Relaxed structures: HfO2

Films of HfO2 were cut with (100) or (101) faces. Each has the bulk's composition, and bare surfaces. The in-plane lattice was held at the bulk's, and all atoms relaxed.

The (100) surface of HfO2 (P42/nmc), 10.7 Å film, relaxed in PBEsol (Quantum ESPRESSO):
18
Lattice="3.5648 0 0 0 5.1444 0 0 0 21.8804" pbc="T T F"
O 0 0.525 6.259
O 0 2.931 6.324
Hf 1.782 1.662 6.654
Hf 0 4.292 7.8
O 1.782 0.257 8.069
O 1.782 2.927 8.218
O 0 3.962 9.948
O 0 1.488 10.08
Hf 1.782 2.525 10.314
Hf 0 0.047 11.566
O 1.782 1.084 11.801
O 1.782 3.755 11.932
O 0 4.789 13.663
O 0 2.315 13.812
Hf 1.782 3.424 14.08
Hf 0 0.91 15.226
O 1.782 2.048 15.621
O 1.782 4.786 15.556

The (101) surface of HfO2 (P42/nmc), 11.7 Å film, relaxed in PBEsol (Quantum ESPRESSO):
24
Lattice="6.2588 0 0 0 3.5648 0 0 0 23.5003" pbc="T T F"
O 6.242 0 6.562
O 3.386 1.782 6.725
Hf 4.332 0 7.371
Hf 1.119 1.782 7.467
O 2.039 0 8.046
O 5.486 1.782 8.263
O 4.147 0 9.444
O 1.338 1.782 9.651
Hf 2.246 0 10.257
Hf 5.327 1.782 10.319
O 6.238 0 10.901
O 3.427 1.782 11.136
O 2.081 0 12.365
O 5.529 1.782 12.599
Hf 0.181 0 13.181
Hf 3.262 1.782 13.243
O 4.17 0 13.849
O 1.361 1.782 14.057
O 0.022 0 15.238
O 3.469 1.782 15.454
Hf 4.389 0 16.033
Hf 1.176 1.782 16.13
O 2.122 0 16.775
O 5.525 1.782 16.938
